Relaxed structures: Ni2AlSi2

In Ni2AlSi2, every Ni atom was replaced by Fe, Cu or Rh. Each began in the structure of Ni2AlSi2, and the atoms and the lattice relaxed within its symmetry.

Ni2AlSi2 (P-3m1), relaxed in optB86b-vdW (VASP):
{"group": "P-3m1", "cell": {"a": 3.957, "c": 4.706}, "sites": [["Al", "1a", 0, 0, 0], ["Ni", "2d", "1/3", "2/3", 0.1782], ["Si", "2d", "1/3", "2/3", 0.6591]]}

Ni2AlSi2 (P-3m1), relaxed in OFR2 (VASP):
{"group": "P-3m1", "cell": {"a": 3.93, "c": 4.666}, "sites": [["Al", "1a", 0, 0, 0], ["Ni", "2d", "1/3", "2/3", 0.1773], ["Si", "2d", "1/3", "2/3", 0.6587]]}

Ni2AlSi2 (P-3m1), relaxed in HISS (our DFT code):
{"group": "P-3m1", "cell": {"a": 3.914, "c": 4.628}, "sites": [["Al", "1a", 0, 0, 0], ["Ni", "2d", "1/3", "2/3", 0.1747], ["Si", "2d", "1/3", "2/3", 0.6554]]}

Fe2AlSi2 (P-3m1), relaxed in PBEsol (our DFT code):
{"group": "P-3m1", "cell": {"a": 3.921, "c": 4.586}, "sites": [["Al", "1a", 0, 0, 0], ["Fe", "2d", "1/3", "2/3", 0.1554], ["Si", "2d", "1/3", "2/3", 0.6483]]}

Fe2AlSi2 (P-3m1), relaxed in optB86b-vdW (VASP):
{"group": "P-3m1", "cell": {"a": 3.941, "c": 4.624}, "sites": [["Al", "1a", 0, 0, 0], ["Fe", "2d", "1/3", "2/3", 0.157], ["Si", "2d", "1/3", "2/3", 0.6492]]}

Fe2AlSi2 (P-3m1), relaxed in r2SCAN+rVV10 (our DFT code):
{"group": "P-3m1", "cell": {"a": 3.913, "c": 4.586}, "sites": [["Al", "1a", 0, 0, 0], ["Fe", "2d", "1/3", "2/3", 0.1559], ["Si", "2d", "1/3", "2/3", 0.6483]]}

Fe2AlSi2 (P-3m1), relaxed in OFR2 (VASP):
{"group": "P-3m1", "cell": {"a": 3.916, "c": 4.593}, "sites": [["Al", "1a", 0, 0, 0], ["Fe", "2d", "1/3", "2/3", 0.1566], ["Si", "2d", "1/3", "2/3", 0.6491]]}

Fe2AlSi2 (P-3m1), relaxed in HSE06 (our DFT code):
{"group": "P-3m1", "cell": {"a": 3.894, "c": 4.564}, "sites": [["Al", "1a", 0, 0, 0], ["Fe", "2d", "1/3", "2/3", 0.1575], ["Si", "2d", "1/3", "2/3", 0.6502]]}

Fe2AlSi2 (P-3m1), relaxed in HISS (our DFT code):
{"group": "P-3m1", "cell": {"a": 3.867, "c": 4.538}, "sites": [["Al", "1a", 0, 0, 0], ["Fe", "2d", "1/3", "2/3", 0.1585], ["Si", "2d", "1/3", "2/3", 0.6515]]}

Cu2AlSi2 (P-3m1), unstable to distortion according to a learned potential, relaxed in PBEsol (our DFT code):
{"group": "P-3m1", "cell": {"a": 3.948, "c": 5.359}, "sites": [["Al", "1a", 0, 0, 0], ["Cu", "2d", "1/3", "2/3", 0.2182], ["Si", "2d", "1/3", "2/3", 0.671]]}

Cu2AlSi2 (P-3m1), unstable to distortion according to a learned potential, relaxed in optB86b-vdW (VASP):
{"group": "P-3m1", "cell": {"a": 3.983, "c": 5.421}, "sites": [["Al", "1a", 0, 0, 0], ["Cu", "2d", "1/3", "2/3", 0.2203], ["Si", "2d", "1/3", "2/3", 0.6735]]}

Cu2AlSi2 (P-3m1), unstable to distortion according to a learned potential, relaxed in r2SCAN+rVV10 (our DFT code):
{"group": "P-3m1", "cell": {"a": 3.957, "c": 5.328}, "sites": [["Al", "1a", 0, 0, 0], ["Cu", "2d", "1/3", "2/3", 0.2228], ["Si", "2d", "1/3", "2/3", 0.6778]]}

Cu2AlSi2 (P-3m1), unstable to distortion according to a learned potential, relaxed in OFR2 (VASP):
{"group": "P-3m1", "cell": {"a": 3.956, "c": 5.356}, "sites": [["Al", "1a", 0, 0, 0], ["Cu", "2d", "1/3", "2/3", 0.2251], ["Si", "2d", "1/3", "2/3", 0.6781]]}

Cu2AlSi2 (P-3m1), unstable to distortion according to a learned potential, relaxed in HSE06 (our DFT code):
{"group": "P-3m1", "cell": {"a": 3.987, "c": 5.385}, "sites": [["Al", "1a", 0, 0, 0], ["Cu", "2d", "1/3", "2/3", 0.2195], ["Si", "2d", "1/3", "2/3", 0.6746]]}

Cu2AlSi2 (P-3m1), unstable to distortion according to a learned potential, relaxed in HISS (our DFT code):
{"group": "P-3m1", "cell": {"a": 3.974, "c": 5.357}, "sites": [["Al", "1a", 0, 0, 0], ["Cu", "2d", "1/3", "2/3", 0.2202], ["Si", "2d", "1/3", "2/3", 0.6759]]}

Rh2AlSi2 (P-3m1), relaxed in PBEsol (our DFT code):
{"group": "P-3m1", "cell": {"a": 4.113, "c": 4.893}, "sites": [["Al", "1a", 0, 0, 0], ["Rh", "2d", "1/3", "2/3", 0.1679], ["Si", "2d", "1/3", "2/3", 0.652]]}

Rh2AlSi2 (P-3m1), relaxed in optB86b-vdW (VASP):
{"group": "P-3m1", "cell": {"a": 4.137, "c": 4.934}, "sites": [["Al", "1a", 0, 0, 0], ["Rh", "2d", "1/3", "2/3", 0.1686], ["Si", "2d", "1/3", "2/3", 0.6521]]}

Rh2AlSi2 (P-3m1), relaxed in r2SCAN+rVV10 (our DFT code):
{"group": "P-3m1", "cell": {"a": 4.098, "c": 4.907}, "sites": [["Al", "1a", 0, 0, 0], ["Rh", "2d", "1/3", "2/3", 0.1701], ["Si", "2d", "1/3", "2/3", 0.6516]]}

Rh2AlSi2 (P-3m1), relaxed in OFR2 (VASP):
{"group": "P-3m1", "cell": {"a": 4.11, "c": 4.902}, "sites": [["Al", "1a", 0, 0, 0], ["Rh", "2d", "1/3", "2/3", 0.169], ["Si", "2d", "1/3", "2/3", 0.6522]]}

Rh2AlSi2 (P-3m1), relaxed in HSE06 (our DFT code):
{"group": "P-3m1", "cell": {"a": 4.091, "c": 4.898}, "sites": [["Al", "1a", 0, 0, 0], ["Rh", "2d", "1/3", "2/3", 0.1702], ["Si", "2d", "1/3", "2/3", 0.6515]]}

Rh2AlSi2 (P-3m1), relaxed in HISS (our DFT code):
{"group": "P-3m1", "cell": {"a": 4.075, "c": 4.876}, "sites": [["Al", "1a", 0, 0, 0], ["Rh", "2d", "1/3", "2/3", 0.1702], ["Si", "2d", "1/3", "2/3", 0.651]]}

Rh2AlSi2 (P-3m1), held on the lattice of Ni2AlSi2, relaxed in r2SCAN (our DFT code):
{"group": "P-3m1", "cell": {"a": 3.936, "c": 4.663}, "sites": [["Al", "1a", 0, 0, 0], ["Rh", "2d", "1/3", "2/3", 0.1686], ["Si", "2d", "1/3", "2/3", 0.6498]]}

Rh2AlSi2 (P-3m1), held on the lattice of Ni2AlSi2, relaxed in PBEsol (our DFT code):
{"group": "P-3m1", "cell": {"a": 3.937, "c": 4.657}, "sites": [["Al", "1a", 0, 0, 0], ["Rh", "2d", "1/3", "2/3", 0.1677], ["Si", "2d", "1/3", "2/3", 0.65]]}

Rh2AlSi2 (P-3m1), held on the lattice of Ni2AlSi2, relaxed in optB86b-vdW (VASP):
{"group": "P-3m1", "cell": {"a": 3.957, "c": 4.706}, "sites": [["Al", "1a", 0, 0, 0], ["Rh", "2d", "1/3", "2/3", 0.1687], ["Si", "2d", "1/3", "2/3", 0.6499]]}

Rh2AlSi2 (P-3m1), held on the lattice of Ni2AlSi2, relaxed in r2SCAN+rVV10 (our DFT code):
{"group": "P-3m1", "cell": {"a": 3.928, "c": 4.655}, "sites": [["Al", "1a", 0, 0, 0], ["Rh", "2d", "1/3", "2/3", 0.1684], ["Si", "2d", "1/3", "2/3", 0.6496]]}

Rh2AlSi2 (P-3m1), held on the lattice of Ni2AlSi2, relaxed in OFR2 (VASP):
{"group": "P-3m1", "cell": {"a": 3.93, "c": 4.666}, "sites": [["Al", "1a", 0, 0, 0], ["Rh", "2d", "1/3", "2/3", 0.1686], ["Si", "2d", "1/3", "2/3", 0.65]]}

Rh2AlSi2 (P-3m1), held on the lattice of Ni2AlSi2, relaxed in HSE06 (our DFT code):
{"group": "P-3m1", "cell": {"a": 3.933, "c": 4.659}, "sites": [["Al", "1a", 0, 0, 0], ["Rh", "2d", "1/3", "2/3", 0.1679], ["Si", "2d", "1/3", "2/3", 0.6495]]}

Rh2AlSi2 (P-3m1), held on the lattice of Ni2AlSi2, relaxed in HISS (our DFT code):
{"group": "P-3m1", "cell": {"a": 3.915, "c": 4.628}, "sites": [["Al", "1a", 0, 0, 0], ["Rh", "2d", "1/3", "2/3", 0.1674], ["Si", "2d", "1/3", "2/3", 0.649]]}
